Computed properties of Hf3TiSe8 (P-4m2)

This crystal was derived from Hf3TiO8 (P-4m2; itself made from HfO2 by substitution) by replacing O by Se.

The geometry is from PBE (Quantum ESPRESSO, 80 Ry cutoff) under symmetry constraints. Single-point runs followed with the hybrid HSEsol (VASP) and SCAN (VASP). Values from the machine-learned potential MACE-MPA-0+D3(BJ) follow a separate relaxation.

Computing times, on virtual CPUs of a shared server
Method | k-points | One run
PBE (Quantum ESPRESSO) | 6×6×2 | 4.3 min on 8 CPUs
SCAN (VASP) | 6×6×2 | not given
HSEsol (VASP) | 3×3×1 | not given
MACE-MPA-0+D3(BJ) | n/a | under 1 s on 1 CPU
One run is the wall time to compute the 12-atom cell from scratch, at fixed geometry with those k-points, plus any analysis of its bands, orbitals and charges, which differs between methods.

A machine-learned potential finds that this structure, once disturbed, distorts and gains at least 193 meV per atom.

The crystal is tetragonal, P-4m2 (No. 115), with a = 4.580 Å, c = 13.366 Å. Its sites are Se 2g (0, 1/2, 0.3553), 2g (1/2, 0, 0.4051), 2g (1/2, 0, 0.1513), 2g (0, 1/2, 0.1021); Ti 1d (0, 0, 1/2); Hf 2f (1/2, 1/2, 0.2534), 1a (0, 0, 0). Hf has 8 Se at 2.66 to 3.06 Å; Ti has 8 Se at 2.62 to 3.00 Å.

Property | Method and value
Band gap (eV) | PBE gives 0.08, HSEsol gives 0.70, SCAN gives 0.32
Formation energy (eV/atom) | PBE gives −0.954, MACE-MPA-0+D3(BJ) gives −0.980
Volume per atom (Å³) | PBE gives 23.37, MACE-MPA-0+D3(BJ) gives 22.33

The PBE gap is so narrow that the bands may be crossed or inverted.

At 0 K, MACE-MPA-0+D3(BJ) finds it unstable, with imaginary vibration at the zone centre (down to 39i cm⁻¹).